Relaxed structures: Ba3ScTi2O9

One point defect at a time was put into Ba3ScTi2O9: Ti vacancy; Ba vacancy (site 1 of 2); N interstitial. The perfect cell has 30 atoms. Its lattice was held, and the atoms relaxed.

Ba3ScTi2O9 (P-3m1), spin-polarized, relaxed in r2SCAN+D3(BJ)-ATM:
{"group": "P-3m1", "cell": {"a": 5.723, "c": 7.023}, "sites": [["Ba", "1a", 0, 0, 0], ["Ba", "2d", "1/3", "2/3", 0.3297], ["O", "3e", 0, 0.5, 0], ["O", "6i", 0.1726, 0.3452, 0.6751], ["Sc", "1b", 0, 0, 0.5], ["Ti", "2d", "1/3", "2/3", 0.827]]}

A neutral Ti vacancy in Ba3ScTi2O9 (P-3m1), 30-atom cell, spin-polarized, relaxed in r2SCAN:
29
Lattice="5.7362 0 0 -2.8681 4.9677 0 0 0 14.0764" pbc="T T T"
Ti 2.868 1.656 1.088
O 1.513 0.873 2.218
O 4.223 0.873 2.218
O 2.868 3.221 2.218
Ba 0 3.312 2.219
Sc 0 0 3.155
Ba 2.868 1.656 4.601
O 0 1.325 4.773
O -1.721 4.305 4.773
O 1.721 4.305 4.773
O 2.868 0.384 7.018
O 1.767 2.292 7.018
O 3.969 2.292 7.018
Ba 0 0 7.094
Ti 2.868 1.656 8.585
O 1.449 0.836 9.405
O 4.287 0.836 9.405
O 2.868 3.295 9.405
Ba 0 3.312 9.505
Sc 0 0 10.674
O 0 1.727 11.788
O -1.372 4.104 11.788
O 1.372 4.104 11.788
Ba 2.868 1.656 11.864
Ti 0 3.312 12.895
Ba 0 0 13.994
O -1.427 2.488 14.059
O 1.427 2.488 14.059
O 0 4.96 14.059

A neutral Ti vacancy in Ba3ScTi2O9 (P-3m1), 30-atom cell, spin-polarized, relaxed in PBEsol:
29
Lattice="5.698 0 0 -2.849 4.9346 0 0 0 13.9704" pbc="T T T"
Ti 2.849 1.645 1.086
O 1.499 0.866 2.207
O 4.199 0.866 2.207
O 2.849 3.203 2.207
Ba 0 3.29 2.224
Sc 0 0 3.167
Ba 2.849 1.645 4.581
O 0 1.347 4.743
O -1.682 4.261 4.743
O 1.682 4.261 4.743
Ba 0 0 7.021
O 2.849 0.365 6.954
O 1.741 2.285 6.954
O 3.957 2.285 6.954
Ti 2.849 1.645 8.497
O 1.435 0.828 9.327
O 4.263 0.828 9.327
O 2.849 3.278 9.327
Ba 0 3.29 9.421
Sc 0 0 10.583
O 0 1.714 11.697
O -1.365 4.078 11.697
O 1.365 4.078 11.697
Ba 2.849 1.645 11.767
Ti 0 3.29 12.801
Ba 0 0 13.896
O -1.417 2.471 13.956
O 1.417 2.471 13.956
O 0 4.926 13.956

A neutral Ti vacancy in Ba3ScTi2O9 (P-3m1), 30-atom cell, spin-polarized, relaxed in r2SCAN+D3(BJ)-ATM:
29
Lattice="5.7233 0 0 -2.8617 4.9565 0 0 0 14.0451" pbc="T T T"
Ti 2.862 1.652 1.084
O 1.509 0.871 2.215
O 4.214 0.871 2.215
O 2.862 3.214 2.215
Ba 0 3.304 2.223
Sc 0 0 3.153
Ba 2.862 1.652 4.589
O 0 1.328 4.766
O -1.711 4.292 4.766
O 1.711 4.292 4.766
O 2.862 0.378 6.998
O 1.758 2.289 6.998
O 3.965 2.289 6.998
Ba 0 0 7.079
Ti 2.862 1.652 8.561
O 1.445 0.834 9.382
O 4.279 0.834 9.382
O 2.862 3.288 9.382
Ba 0 3.304 9.478
Sc 0 0 10.651
O 0 1.723 11.761
Ba 2.862 1.652 11.834
O -1.369 4.095 11.761
O 1.369 4.095 11.761
Ti 0 3.304 12.868
Ba 0 0 13.964
O -1.424 2.482 14.029
O 1.424 2.482 14.029
O 0 4.948 14.029

A neutral Ba vacancy (site 1 of 2) in Ba3ScTi2O9 (P-3m1), 30-atom cell, spin-polarized, relaxed in r2SCAN:
{"group": "P-3m1", "cell": {"a": 5.736, "c": 14.076}, "sites": [["Ba", "1b", 0, 0, 0.5], ["Ba", "2d", "1/3", "2/3", 0.1621], ["Ba", "2d", "1/3", "2/3", 0.6605], ["O", "3e", 0, 0.5, 0], ["O", "3f", 0, 0.5, 0.5], ["O", "6i", 0.1724, 0.3448, 0.3365], ["O", "6i", 0.1744, 0.3489, 0.8365], ["Sc", "2c", 0, 0, 0.2463], ["Ti", "2d", "1/3", "2/3", 0.4102], ["Ti", "2d", "1/3", "2/3", 0.9031]]}

A neutral Ba vacancy (site 1 of 2) in Ba3ScTi2O9 (P-3m1), 30-atom cell, spin-polarized, relaxed in PBEsol (doubtful):
{"group": "P-3m1", "cell": {"a": 5.698, "c": 13.97}, "sites": [["Ba", "1b", 0, 0, 0.5], ["Ba", "2d", "1/3", "2/3", 0.1592], ["Ba", "2d", "1/3", "2/3", 0.6644], ["O", "3e", 0, 0.5, 0], ["O", "3f", 0, 0.5, 0.5], ["O", "6i", 0.1719, 0.3438, 0.3369], ["O", "6i", 0.1762, 0.3523, 0.8357], ["Sc", "2c", 0, 0, 0.2435], ["Ti", "2d", "1/3", "2/3", 0.4123], ["Ti", "2d", "1/3", "2/3", 0.9164]]}

A neutral Ba vacancy (site 1 of 2) in Ba3ScTi2O9 (P-3m1), 30-atom cell, spin-polarized, relaxed in r2SCAN+D3(BJ)-ATM (doubtful):
{"group": "P-3m1", "cell": {"a": 5.723, "c": 14.045}, "sites": [["Ba", "1b", 0, 0, 0.5], ["Ba", "2d", "1/3", "2/3", 0.1623], ["Ba", "2d", "1/3", "2/3", 0.6607], ["O", "3e", 0, 0.5, 0], ["O", "3f", 0, 0.5, 0.5], ["O", "6i", 0.1723, 0.3447, 0.3365], ["O", "6i", 0.1743, 0.3486, 0.8367], ["Sc", "2c", 0, 0, 0.2464], ["Ti", "2d", "1/3", "2/3", 0.411], ["Ti", "2d", "1/3", "2/3", 0.9039]]}

A neutral N interstitial in Ba3ScTi2O9 (P-3m1), 30-atom cell, spin-polarized, relaxed in r2SCAN:
{"group": "C2", "cell": {"a": 9.935, "b": 5.736, "c": 14.076, "beta": 90.0}, "sites": [["Ba", "4c", 0.0044, 0.0053, 0.7549], ["Ba", "4c", 0.1663, 0.503, 0.0826], ["Ba", "4c", 0.193, 0.516, 0.5997], ["N", "2b", 0, 0.3826, 0.5], ["O", "4c", 0.0073, 0.4986, 0.7495], ["O", "4c", 0.0591, 0.2511, 0.4309], ["O", "4c", 0.0867, 0.7464, 0.4019], ["O", "4c", 0.0869, 0.2652, 0.9143], ["O", "4c", 0.0874, 0.7486, 0.9116], ["O", "4c", 0.1722, 0.001, 0.0865], ["O", "4c", 0.1821, 0.9825, 0.5874], ["O", "4c", 0.2357, 0.2504, 0.2498], ["O", "4c", 0.2478, 0.7414, 0.2467], ["Sc", "2a", 0, 0.0076, 0], ["Sc", "2b", 0, 0.932, 0.5], ["Ti", "4c", 0.1635, 0.5074, 0.8414], ["Ti", "4c", 0.1719, 0.5197, 0.3219]]}

A neutral N interstitial in Ba3ScTi2O9 (P-3m1), 30-atom cell, spin-polarized, relaxed in PBEsol:
{"group": "C2", "cell": {"a": 9.869, "b": 5.698, "c": 13.97, "beta": 90.0}, "sites": [["Ba", "4c", 0.0046, 0.0036, 0.2554], ["Ba", "4c", 0.1662, 0.5013, 0.5822], ["Ba", "4c", 0.1935, 0.5146, 0.0999], ["N", "2a", 0, 0.3873, 0], ["O", "4c", 0.0068, 0.4963, 0.249], ["O", "4c", 0.0595, 0.2543, 0.9308], ["O", "4c", 0.0864, 0.2634, 0.4145], ["O", "4c", 0.0871, 0.7481, 0.4113], ["O", "4c", 0.0872, 0.7487, 0.901], ["O", "4c", 0.172, 0.9988, 0.5863], ["O", "4c", 0.1815, 0.9812, 0.0869], ["O", "4c", 0.2357, 0.2472, 0.7497], ["O", "4c", 0.2488, 0.7399, 0.7461], ["Sc", "2a", 0, 0.9324, 0], ["Sc", "2b", 0, 0.0057, 0.5], ["Ti", "4c", 0.164, 0.5054, 0.3409], ["Ti", "4c", 0.1714, 0.5177, 0.8219]]}

A neutral N interstitial in Ba3ScTi2O9 (P-3m1), 30-atom cell, spin-polarized, relaxed in r2SCAN+D3(BJ)-ATM:
{"group": "C2", "cell": {"a": 9.913, "b": 5.723, "c": 14.045, "beta": 90.0}, "sites": [["Ba", "4c", 0.0046, 0.0051, 0.7548], ["Ba", "4c", 0.1661, 0.5028, 0.0825], ["Ba", "4c", 0.1932, 0.5159, 0.5995], ["N", "2b", 0, 0.3836, 0.5], ["O", "4c", 0.007, 0.4981, 0.7493], ["O", "4c", 0.0593, 0.252, 0.4307], ["O", "4c", 0.0866, 0.7466, 0.4019], ["O", "4c", 0.0868, 0.2648, 0.9142], ["O", "4c", 0.0873, 0.7485, 0.9116], ["O", "4c", 0.1722, 0.0009, 0.0865], ["O", "4c", 0.1819, 0.9829, 0.5872], ["O", "4c", 0.236, 0.25, 0.2498], ["O", "4c", 0.2478, 0.7416, 0.2466], ["Sc", "2a", 0, 0.0073, 0], ["Sc", "2b", 0, 0.9326, 0.5], ["Ti", "4c", 0.1638, 0.5071, 0.8412], ["Ti", "4c", 0.1716, 0.5194, 0.3219]]}
